Computed properties of YZn2Ge (P4/mmm)

This crystal was derived from YIn2Ge (P4/mmm) by replacing In by Zn.

Method
Structure relaxed by r2SCAN in our DFT code. Relaxed separately: PBEsol (our DFT code).

Computing times, on virtual CPUs of a shared AMD EPYC server
Method | k-points | One run
r2SCAN (our DFT code) | 9×9×8 | 34 s on 1 CPU
PBEsol (our DFT code) | 9×9×8 | 19 s on 1 CPU
SCAN (GPAW) | 9×9×8 | not given
HSE06 (our DFT code) | 7×7×7 | 40 s on 2 CPUs
MN12-SX (VASP) | 8×8×8 | not given
One run is the wall time to compute the 4-atom cell from scratch, at fixed geometry with those k-points, plus any analysis of its bands, orbitals and charges, which differs between methods. MN12-SX (VASP) takes its exact exchange from every second k-point along each axis.

The plasma energy is the unscreened one, from the bands' slopes on the Fermi surface, which was sampled on a fine grid of its own, and not on the k-mesh. It is not the plasmon's energy, which is shifted by transitions between bands. Among metals that have been measured, Drude fits to optical data mostly come within 10% of such values for simple and noble metals. They are up to about 40% lower for transition metals and their compounds, and lower still for strongly correlated ones. The mean over directions is a root mean square. The product ρλ of resistivity and mean free path follows from the Fermi surface alone, which was sampled on a fine grid of its own, and not on the k-mesh. It assumes one mean free path λ for all electrons, and gives neither ρ nor λ by itself. The smaller it is, the less resistivity a thin film's or wire's surfaces add. As a guide to real films it is rough: among metals that have been measured, fits to resistivity against thickness match it for some, and are larger for most, at times tenfold. The mean over directions is a harmonic one.

Structure
Tetragonal, P4/mmm (No. 123), with a = 4.121 Å, c = 4.382 Å
Ge 1c (1/2, 1/2, 0)
Y 1a (0, 0, 0)
Zn 2e (0, 1/2, 1/2)

Properties
Method | Formation energy (eV/atom) | Volume per atom (Å³) | Drude plasma energy (mean over directions), in eV | Resistivity times mean free path, ρλ (mean over directions), in 10⁻¹⁶ Ω m²
r2SCAN | −0.426 | 18.61 | 6.10 | 13.5
PBEsol | −0.445 | 18.05 | 5.95 | 13.1

It has no band gap in r2SCAN, and the states at the Fermi level are mainly Y d and Ge p. It has none in HSE06 or MN12-SX either.

Stability
At 0 K, PBEsol finds an imaginary vibration in a supercell of 864 atoms, which may only come from too few k-points, though SOGGA11 in the program VASP finds no imaginary vibration at the zone centre.